Relaxed structures: HfNb2CN2

Biaxial strain was applied to HfNb2CN2 in the (11-20) plane. Positive strain is tensile. The atoms and the rest of the lattice relaxed, so that the only stress is the imposed one.

HfNb2CN2 (P3m1), -2% biaxial strain in the (11-20) plane, relaxed in r2SCAN (VASP):
{"group": "Cm", "cell": {"a": 5.376, "b": 3.217, "c": 7.589, "beta": 90.0}, "sites": [["C", "2a", 0.1663, 0.5, 0.3381], ["Hf", "2a", 0.3325, 0, 0.1672], ["N", "2a", 0.0004, 0, 0.9958], ["N", "2a", 0.3332, 0, 0.6701], ["Nb", "2a", 0.1687, 0.5, 0.8258], ["Nb", "2a", 0.499, 0.5, 0.5031]]}

HfNb2CN2 (P3m1), -2% biaxial strain in the (11-20) plane, relaxed in PBEsol (VASP):
{"group": "Cm", "cell": {"a": 5.342, "b": 3.195, "c": 7.531, "beta": 90.0}, "sites": [["C", "2a", 0.1664, 0.5, 0.339], ["Hf", "2a", 0.3326, 0, 0.1665], ["N", "2a", 0.0003, 0, 0.9945], ["N", "2a", 0.3332, 0, 0.6696], ["Nb", "2a", 0.1681, 0.5, 0.8265], ["Nb", "2a", 0.4995, 0.5, 0.5039]]}

HfNb2CN2 (P3m1), -1% biaxial strain in the (11-20) plane, relaxed in r2SCAN (VASP):
{"group": "Cm", "cell": {"a": 5.431, "b": 3.192, "c": 7.666, "beta": 90.0}, "sites": [["C", "2a", 0.1664, 0.5, 0.338], ["Hf", "2a", 0.3329, 0, 0.1674], ["N", "2a", 0.0002, 0, 0.9962], ["N", "2a", 0.3333, 0, 0.67], ["Nb", "2a", 0.1678, 0.5, 0.826], ["Nb", "2a", 0.4995, 0.5, 0.5024]]}

HfNb2CN2 (P3m1), -1% biaxial strain in the (11-20) plane, relaxed in PBEsol (VASP):
{"group": "Cm", "cell": {"a": 5.396, "b": 3.171, "c": 7.608, "beta": 90.0}, "sites": [["C", "2a", 0.1665, 0.5, 0.339], ["Hf", "2a", 0.3329, 0, 0.1668], ["N", "2a", 0.0002, 0, 0.9948], ["N", "2a", 0.3333, 0, 0.6695], ["Nb", "2a", 0.1674, 0.5, 0.8265], ["Nb", "2a", 0.4997, 0.5, 0.5034]]}

HfNb2CN2 (P3m1), +1% biaxial strain in the (11-20) plane, relaxed in r2SCAN (VASP):
{"group": "Cm", "cell": {"a": 5.54, "b": 3.142, "c": 7.821, "beta": 90.0}, "sites": [["C", "2a", 0.333, 0, 0.6623], ["Hf", "2a", 0.1661, 0.5, 0.8319], ["N", "2a", 0.0003, 0, 0.0029], ["N", "2a", 0.1666, 0.5, 0.3302], ["Nb", "2a", 0.3347, 0, 0.1733], ["Nb", "2a", 0.4994, 0.5, 0.4994]]}

HfNb2CN2 (P3m1), +1% biaxial strain in the (11-20) plane, relaxed in PBEsol (VASP):
{"group": "Cm", "cell": {"a": 5.505, "b": 3.123, "c": 7.762, "beta": 90.0}, "sites": [["C", "2a", 0.3331, 0, 0.6612], ["Hf", "2a", 0.1661, 0.5, 0.8327], ["N", "2a", 0.0002, 0, 0.0046], ["N", "2a", 0.1666, 0.5, 0.3306], ["Nb", "2a", 0.3343, 0, 0.1731], ["Nb", "2a", 0.4997, 0.5, 0.4979]]}

HfNb2CN2 (P3m1), +2% biaxial strain in the (11-20) plane, relaxed in r2SCAN (VASP):
{"group": "Cm", "cell": {"a": 5.595, "b": 3.119, "c": 7.899, "beta": 90.0}, "sites": [["C", "2a", 0.3324, 0, 0.6626], ["Hf", "2a", 0.1654, 0.5, 0.8315], ["N", "2a", 0.0007, 0, 0.0024], ["N", "2a", 0.1665, 0.5, 0.3303], ["Nb", "2a", 0.3364, 0, 0.1729], ["Nb", "2a", 0.4986, 0.5, 0.5004]]}

HfNb2CN2 (P3m1), +2% biaxial strain in the (11-20) plane, relaxed in PBEsol (VASP):
{"group": "Cm", "cell": {"a": 5.56, "b": 3.1, "c": 7.838, "beta": 90.0}, "sites": [["C", "2a", 0.3327, 0, 0.6613], ["Hf", "2a", 0.1655, 0.5, 0.8323], ["N", "2a", 0.0004, 0, 0.0043], ["N", "2a", 0.1665, 0.5, 0.3306], ["Nb", "2a", 0.3355, 0, 0.1727], ["Nb", "2a", 0.4993, 0.5, 0.4988]]}

HfNb2CN2 (P3m1), +2% biaxial strain in the (11-20) plane, other dimensions held, relaxed in r2SCAN (VASP):
{"group": "Cm", "cell": {"a": 5.595, "b": 3.167, "c": 7.899, "beta": 90.0}, "sites": [["C", "2a", 0.3328, 0, 0.6624], ["Hf", "2a", 0.1658, 0.5, 0.8315], ["N", "2a", 0.0004, 0, 0.0026], ["N", "2a", 0.1666, 0.5, 0.3298], ["Nb", "2a", 0.3354, 0, 0.1738], ["Nb", "2a", 0.4991, 0.5, 0.4999]]}

HfNb2CN2 (P3m1), +2% biaxial strain in the (11-20) plane, other dimensions held, relaxed in PBEsol (VASP):
{"group": "Cm", "cell": {"a": 5.56, "b": 3.147, "c": 7.838, "beta": 90.0}, "sites": [["C", "2a", 0.333, 0, 0.6612], ["Hf", "2a", 0.1659, 0.5, 0.8323], ["N", "2a", 0.0002, 0, 0.0044], ["N", "2a", 0.1666, 0.5, 0.3302], ["Nb", "2a", 0.3346, 0, 0.1735], ["Nb", "2a", 0.4996, 0.5, 0.4984]]}
